Relaxed structures: BaPbTi2O6

Hydrostatic pressure was applied to BaPbTi2O6. The atoms and the lattice relaxed at each pressure.

BaPbTi2O6 (Amm2), at 5 GPa, relaxed in PBEsol (VASP):
{"group": "Amm2", "cell": {"a": 7.801, "b": 5.551, "c": 5.572}, "sites": [["Ba", "2a", 0, 0, 0.9977], ["O", "2a", 0, 0, 0.4886], ["O", "2b", 0.5, 0, 0.4763], ["O", "8f", 0.2524, 0.2493, 0.2347], ["Pb", "2b", 0.5, 0, 0.0232], ["Ti", "4c", 0.2525, 0, 0.5088]]}

BaPbTi2O6 (Amm2), at 5 GPa, relaxed in r2SCAN (VASP):
{"group": "Amm2", "cell": {"a": 7.841, "b": 5.585, "c": 5.612}, "sites": [["Ba", "2a", 0, 0, 0.9975], ["O", "2a", 0, 0, 0.4886], ["O", "2b", 0.5, 0, 0.4749], ["O", "8f", 0.2532, 0.25, 0.2335], ["Pb", "2b", 0.5, 0, 0.0273], ["Ti", "4c", 0.2529, 0, 0.5099]]}

BaPbTi2O6 (Amm2), at 10 GPa, relaxed in PBEsol (VASP):
{"group": "Amm2", "cell": {"a": 7.753, "b": 5.499, "c": 5.505}, "sites": [["Ba", "2a", 0, 0, 0.9962], ["O", "2a", 0, 0, 0.4907], ["O", "2b", 0.5, 0, 0.4826], ["O", "8f", 0.2526, 0.249, 0.2386], ["Pb", "2b", 0.5, 0, 0.0114], ["Ti", "4c", 0.2526, 0, 0.5034]]}

BaPbTi2O6 (Amm2), at 10 GPa, relaxed in r2SCAN (VASP):
{"group": "Amm2", "cell": {"a": 7.795, "b": 5.531, "c": 5.54}, "sites": [["Ba", "2a", 0, 0, 0.996], ["O", "2a", 0, 0, 0.4906], ["O", "2b", 0.5, 0, 0.4813], ["O", "8f", 0.2535, 0.2493, 0.2378], ["Pb", "2b", 0.5, 0, 0.0146], ["Ti", "4c", 0.253, 0, 0.5043]]}

BaPbTi2O6 (started in Amm2), at 20 GPa, relaxed in PBEsol (VASP):
{"group": "P4/mmm", "cell": {"a": 3.833, "c": 7.657}, "sites": [["Ba", "1c", 0.5, 0.5, 0], ["O", "1a", 0, 0, 0], ["O", "1b", 0, 0, 0.5], ["O", "4i", 0, 0.5, 0.2528], ["Pb", "1d", 0.5, 0.5, 0.5], ["Ti", "2g", 0, 0, 0.2525]]}

BaPbTi2O6 (started in Amm2), at 20 GPa, relaxed in r2SCAN (VASP):
{"group": "P4/mmm", "cell": {"a": 3.855, "c": 7.7}, "sites": [["Ba", "1c", 0.5, 0.5, 0], ["O", "1a", 0, 0, 0], ["O", "1b", 0, 0, 0.5], ["O", "4i", 0, 0.5, 0.2536], ["Pb", "1d", 0.5, 0.5, 0.5], ["Ti", "2g", 0, 0, 0.2529]]}
